Hexagonal TaNb6C2N5 from first principles

The starting structure is that of NbN (P-6m2), with 2/7 of the N replaced by C and 1/7 of the Nb replaced by Ta in one ordered arrangement.

How was it computed?
r2SCAN: meta-GGA DFT (our DFT code), gave the structure
PBEsol: plane-wave DFT (our DFT code), relaxed for itself
SevenNet-0: machine-learned potential, relaxed for itself

Computing times, on virtual CPUs of a shared AMD EPYC server
Method | k-points | One run
r2SCAN (our DFT code) | 13×13×2 | 76 s on 1 CPU
r2SCAN (VASP) | 13×13×2 | not given
PBEsol (our DFT code) | 13×13×2 | 54 s on 1 CPU
MGGAC (VASP) | 13×13×2 | not given
TPSS (VASP) | 13×13×2 | not given
HSE06 (our DFT code) | 12×12×2 | 66 s on 8 CPUs
SevenNet-0 | n/a | under 1 s on 1 CPU
One run is the wall time to compute the 14-atom cell from scratch, at fixed geometry with those k-points, plus any analysis of its bands, orbitals and charges, which differs between methods.

The formation energy's elemental references include diamond-cubic C. The density of states is a broadened average over interpolated bands, and can be 20% or more from the value at the Fermi level itself. The k-mesh alone can make changes of about 3% in the density of states, so its trend here is hardly resolved.

What does the calculation predict?
Formation energy (eV/atom): r2SCAN gives −1.055, PBEsol gives −1.043, SevenNet-0 gives −0.726
Bulk modulus (GPa): PBEsol gives 324, SevenNet-0 gives 284
Density of states within 0.4 eV of E_F (states/eV per atom): r2SCAN gives 0.37, PBEsol gives 0.37
Shear modulus (GPa): PBEsol gives 198, SevenNet-0 gives 134

What is known of its stability?
At 0 K, PBEsol finds no imaginary vibration at the zone centre.

Where are the atoms?
data_TaNb6C2N5
_symmetry_space_group_name_H-M 'P-6m2'
_symmetry_Int_Tables_number 187
_cell_length_a 2.979
_cell_length_b 2.979
_cell_length_c 20.072
_cell_angle_alpha 90
_cell_angle_beta 90
_cell_angle_gamma 120
loop_
_atom_site_label
_atom_site_fract_x
_atom_site_fract_y
_atom_site_fract_z
C1 0.3333 0.6667 0.2856
N1 0.3333 0.6667 0.4307
N2 0.3333 0.6667 0.141
N3 0.3333 0.6667 0
Nb1 0.6667 0.3333 0.3563
Nb2 0.6667 0.3333 0.215
Nb3 0.6667 0.3333 0.0714
Ta1 0.6667 0.3333 0.5